Tetragonal CaIrFeP2 from first principles

CaIrFeP2 was derived from CaRuFeP2 (I-4m2) by replacing Ru by Ir.

The geometry is from PBEsol (VASP, 500 eV cutoff) under symmetry constraints. Single-point runs followed with the hybrid HSE06 (VASP). Values from the machine-learned potential MACE-MPA-0 and r2SCAN (VASP) follow a separate relaxation.

Computing times, on virtual CPUs of a shared Intel Xeon server
Method | k-points | One run
PBEsol (VASP) | 10×10×10 | not given
r2SCAN (VASP) | 10×10×10 | not given
r2SCAN+SOC (VASP) | 10×10×10 | not given
TM (VASP) | 10×10×10 | not given
HSE06 (VASP) | 8×8×8 | not given
MACE-MPA-0 | n/a | under 1 s on 1 CPU
PBEsol+DMFT (w2dynamics) | 14×14×14 | 8 min on 8 CPUs
One run is the wall time to compute the 5-atom cell from scratch, at fixed geometry with those k-points, plus any analysis of its bands, orbitals and charges, which differs between methods. HSE06 (VASP) takes its exact exchange from every second k-point along each axis. DMFT's k-points and times are for primitive cells, which can have fewer atoms, and one run covers its bands and all the iterations of its loop.

The properties listed below are for a state with no moment on Fe. The formation energy's elemental references include orthorhombic P. HSE06 tends to make a metal's bands too wide and its moments too large, so a GGA is often nearer to measurement. The density of states is a broadened average over interpolated bands, and can be 20% or more from the value at the Fermi level itself.

data_CaIrFeP2
_symmetry_space_group_name_H-M 'I-4m2'
_symmetry_Int_Tables_number 119
_cell_length_a 3.905
_cell_length_b 3.905
_cell_length_c 9.683
_cell_angle_alpha 90
_cell_angle_beta 90
_cell_angle_gamma 90
loop_
_atom_site_label
_atom_site_fract_x
_atom_site_fract_y
_atom_site_fract_z
P1 0 0 0.3744
Ca1 0 0 0
Fe1 0 0.5 0.25
Ir1 0.5 0 0.25

At 0 K, PBEsol finds no imaginary vibration at the zone centre.

Property | PBEsol | HSE06 | MACE-MPA-0 | r2SCAN
Formation energy (eV/atom) | −0.890 | n/a | −0.814 | −0.804
Volume per atom (Å³) | 14.76 | n/a | 15.35 | 15.12
Bulk modulus (GPa) | 137 | n/a | 86 | 118
Density of states at E_F (states/eV per atom) | 0.39 | 0.21 | n/a | 0.32
Shear modulus (GPa) | 95 | n/a | 60 | 90
Debye temperature from elasticity (K) | 465 | n/a | 373 | 455
Highest phonon at Γ (cm⁻¹) | 420 | n/a | 333 | 401

It has no band gap in PBEsol. It has none in HSE06 either. Local-orbital vdW-DF2 in the program SIESTA disagrees on the volume per atom, giving 17.82 Å³. Dynamical mean-field theory (PBEsol+DMFT in w2dynamics; U = 6.6 eV and J = 0.82 eV on Fe d; a static U of 2 eV on P p) describes the paramagnet at 600 K. Such results depend on U and J, and some true Mott insulators stay metals. The paramagnet is a Fermi liquid. It has a mass enhancement of 1.2 and no large unscreened d moment.